Relaxed structures: NbSe2

In NbSe2, one Se atom in 32 (site 2 of 2) was replaced by Si or Ge. All runs used one cell of 48 atoms, in which the atoms and the lattice relaxed.

NbSe2 (P63/mmc), relaxed in r2SCAN+rVV10+SOC:
{"group": "P6_3/mmc", "cell": {"a": 3.476, "c": 25.153}, "sites": [["Nb", "2a", 0, 0, 0], ["Nb", "2b", 0, 0, 0.25], ["Se", "4f", "1/3", "2/3", 0.0657], ["Se", "4f", "1/3", "2/3", 0.6842]]}

Si substituting for Se (site 2 of 2) in NbSe2 (P63/mmc), 1 in 32, relaxed in r2SCAN+D3(BJ):
{"group": "P3m1", "cell": {"a": 6.987, "c": 24.882}, "sites": [["Nb", "1b", "1/3", "2/3", 0.25], ["Nb", "1b", "1/3", "2/3", 0.5011], ["Nb", "1b", "1/3", "2/3", 0.7491], ["Nb", "1b", "1/3", "2/3", 0.9992], ["Nb", "3d", 0.3201, 0.1601, 0.25], ["Nb", "3d", 0.3339, 0.1669, 0.0001], ["Nb", "3d", 0.3344, 0.1672, 0.4998], ["Nb", "3d", 0.3658, 0.1829, 0.749], ["Se", "1a", 0, 0, 0.0658], ["Se", "1a", 0, 0, 0.4343], ["Se", "1a", 0, 0, 0.8048], ["Se", "1c", "2/3", "1/3", 0.186], ["Se", "1c", "2/3", "1/3", 0.3141], ["Se", "1c", "2/3", "1/3", 0.5659], ["Se", "1c", "2/3", "1/3", 0.9341], ["Se", "3d", 0.0003, 0.5002, 0.0657], ["Se", "3d", 0.0008, 0.5004, 0.4344], ["Se", "3d", 0.0025, 0.5013, 0.6812], ["Se", "3d", 0.0053, 0.5027, 0.8174], ["Se", "3d", 0.1656, 0.3311, 0.5664], ["Se", "3d", 0.1661, 0.3322, 0.9338], ["Se", "3d", 0.1678, 0.3356, 0.1832], ["Se", "3d", 0.1678, 0.3357, 0.3168], ["Si", "1a", 0, 0, 0.7025]]}

Si substituting for Se (site 2 of 2) in NbSe2 (P63/mmc), 1 in 32, relaxed in rVV10:
{"group": "P3m1", "cell": {"a": 7.071, "c": 25.17}, "sites": [["Nb", "1b", "1/3", "2/3", 0.2499], ["Nb", "1b", "1/3", "2/3", 0.5008], ["Nb", "1b", "1/3", "2/3", 0.7494], ["Nb", "1b", "1/3", "2/3", 0.9992], ["Nb", "3d", 0.3212, 0.1606, 0.2499], ["Nb", "3d", 0.3339, 0.167, 0.0002], ["Nb", "3d", 0.3345, 0.1672, 0.4995], ["Nb", "3d", 0.3657, 0.1828, 0.7492], ["Se", "1a", 0, 0, 0.0666], ["Se", "1a", 0, 0, 0.4332], ["Se", "1a", 0, 0, 0.806], ["Se", "1c", "2/3", "1/3", 0.1852], ["Se", "1c", "2/3", "1/3", 0.3147], ["Se", "1c", "2/3", "1/3", 0.5663], ["Se", "1c", "2/3", "1/3", 0.9335], ["Se", "3d", 0.0004, 0.5002, 0.0666], ["Se", "3d", 0.0008, 0.5004, 0.4333], ["Se", "3d", 0.0025, 0.5012, 0.6808], ["Se", "3d", 0.0048, 0.5024, 0.8182], ["Se", "3d", 0.1654, 0.3309, 0.5668], ["Se", "3d", 0.1659, 0.3319, 0.9331], ["Se", "3d", 0.1676, 0.3352, 0.1826], ["Se", "3d", 0.1676, 0.3353, 0.3173], ["Si", "1a", 0, 0, 0.7025]]}

Si substituting for Se (site 2 of 2) in NbSe2 (P63/mmc), 1 in 32, relaxed in r2SCAN+rVV10+SOC:
{"group": "P3m1", "cell": {"a": 6.995, "c": 25.018}, "sites": [["Nb", "1b", "1/3", "2/3", 0.25], ["Nb", "1b", "1/3", "2/3", 0.5011], ["Nb", "1b", "1/3", "2/3", 0.7491], ["Nb", "1b", "1/3", "2/3", 0.9992], ["Nb", "3d", 0.3207, 0.1603, 0.25], ["Nb", "3d", 0.3339, 0.1669, 0.0001], ["Nb", "3d", 0.3343, 0.1672, 0.4999], ["Nb", "3d", 0.3659, 0.183, 0.749], ["Se", "1a", 0, 0, 0.0655], ["Se", "1a", 0, 0, 0.4345], ["Se", "1a", 0, 0, 0.8044], ["Se", "1c", "2/3", "1/3", 0.1862], ["Se", "1c", "2/3", "1/3", 0.314], ["Se", "1c", "2/3", "1/3", 0.5657], ["Se", "1c", "2/3", "1/3", 0.9343], ["Se", "3d", 0.0003, 0.5002, 0.0655], ["Se", "3d", 0.0007, 0.5004, 0.4347], ["Se", "3d", 0.0025, 0.5013, 0.6814], ["Se", "3d", 0.0053, 0.5027, 0.8171], ["Se", "3d", 0.1656, 0.3313, 0.5662], ["Se", "3d", 0.1661, 0.3322, 0.934], ["Se", "3d", 0.1677, 0.3355, 0.1835], ["Se", "3d", 0.1678, 0.3355, 0.3166], ["Si", "1a", 0, 0, 0.7026]]}

Ge substituting for Se (site 2 of 2) in NbSe2 (P63/mmc), 1 in 32, relaxed in r2SCAN+D3(BJ):
{"group": "P3m1", "cell": {"a": 6.927, "c": 24.72}, "sites": [["Ge", "1a", 0, 0, 0.6703], ["Nb", "1b", "1/3", "2/3", 0.2513], ["Nb", "1b", "1/3", "2/3", 0.5056], ["Nb", "1b", "1/3", "2/3", 0.7473], ["Nb", "1b", "1/3", "2/3", 0.9987], ["Nb", "3d", 0.3207, 0.1604, 0.2512], ["Nb", "3d", 0.3236, 0.1618, 0.7465], ["Nb", "3d", 0.3332, 0.1666, 0.5029], ["Nb", "3d", 0.3335, 0.1668, 0.999], ["Se", "1a", 0, 0, 0.0658], ["Se", "1a", 0, 0, 0.4361], ["Se", "1a", 0, 0, 0.8143], ["Se", "1c", "2/3", "1/3", 0.1864], ["Se", "1c", "2/3", "1/3", 0.3162], ["Se", "1c", "2/3", "1/3", 0.5693], ["Se", "1c", "2/3", "1/3", 0.9321], ["Se", "3d", 0.0028, 0.5014, 0.437], ["Se", "3d", 0.1627, 0.3255, 0.5714], ["Se", "3d", 0.1666, 0.3331, 0.9318], ["Se", "3d", 0.1676, 0.3353, 0.3189], ["Se", "3d", 0.1678, 0.3356, 0.1836], ["Se", "3d", 0.5, 0.0001, 0.0658], ["Se", "3d", 0.5002, 0.0005, 0.6806], ["Se", "3d", 0.502, 0.004, 0.8134]]}

Ge substituting for Se (site 2 of 2) in NbSe2 (P63/mmc), 1 in 32, relaxed in rVV10:
{"group": "P3m1", "cell": {"a": 7.01, "c": 25.146}, "sites": [["Ge", "1a", 0, 0, 0.6712], ["Nb", "1b", "1/3", "2/3", 0.2508], ["Nb", "1b", "1/3", "2/3", 0.5034], ["Nb", "1b", "1/3", "2/3", 0.7486], ["Nb", "1b", "1/3", "2/3", 0.9993], ["Nb", "3d", 0.3242, 0.1621, 0.7482], ["Nb", "3d", 0.3331, 0.1665, 0.2508], ["Nb", "3d", 0.3331, 0.1666, 0.5016], ["Nb", "3d", 0.3334, 0.1667, 0.9996], ["Se", "1a", 0, 0, 0.0668], ["Se", "1a", 0, 0, 0.4343], ["Se", "1a", 0, 0, 0.8163], ["Se", "1c", "2/3", "1/3", 0.1836], ["Se", "1c", "2/3", "1/3", 0.318], ["Se", "1c", "2/3", "1/3", 0.5685], ["Se", "1c", "2/3", "1/3", 0.9323], ["Se", "3d", 0.0002, 0.5001, 0.0668], ["Se", "3d", 0.0022, 0.5011, 0.4349], ["Se", "3d", 0.1637, 0.3274, 0.5701], ["Se", "3d", 0.1666, 0.3331, 0.9321], ["Se", "3d", 0.1666, 0.3332, 0.318], ["Se", "3d", 0.1667, 0.3335, 0.1836], ["Se", "3d", 0.5002, 0.0003, 0.6815], ["Se", "3d", 0.5019, 0.0039, 0.8152]]}

Ge substituting for Se (site 2 of 2) in NbSe2 (P63/mmc), 1 in 32, relaxed in r2SCAN+rVV10+SOC:
{"group": "P3m1", "cell": {"a": 6.94, "c": 24.885}, "sites": [["Ge", "1a", 0, 0, 0.6718], ["Nb", "1b", "1/3", "2/3", 0.2512], ["Nb", "1b", "1/3", "2/3", 0.5054], ["Nb", "1b", "1/3", "2/3", 0.7473], ["Nb", "1b", "1/3", "2/3", 0.9986], ["Nb", "3d", 0.3214, 0.1607, 0.2512], ["Nb", "3d", 0.324, 0.162, 0.7466], ["Nb", "3d", 0.3332, 0.1666, 0.503], ["Nb", "3d", 0.3335, 0.1667, 0.9989], ["Se", "1a", 0, 0, 0.0653], ["Se", "1a", 0, 0, 0.4365], ["Se", "1a", 0, 0, 0.8141], ["Se", "1c", "2/3", "1/3", 0.1866], ["Se", "1c", "2/3", "1/3", 0.3159], ["Se", "1c", "2/3", "1/3", 0.569], ["Se", "1c", "2/3", "1/3", 0.9324], ["Se", "3d", 0.0026, 0.5013, 0.4373], ["Se", "3d", 0.1631, 0.3261, 0.5709], ["Se", "3d", 0.1666, 0.3331, 0.9322], ["Se", "3d", 0.1676, 0.3352, 0.3184], ["Se", "3d", 0.1677, 0.3354, 0.1839], ["Se", "3d", 0.5, 0.0001, 0.0653], ["Se", "3d", 0.5002, 0.0004, 0.681], ["Se", "3d", 0.5018, 0.0036, 0.8132]]}
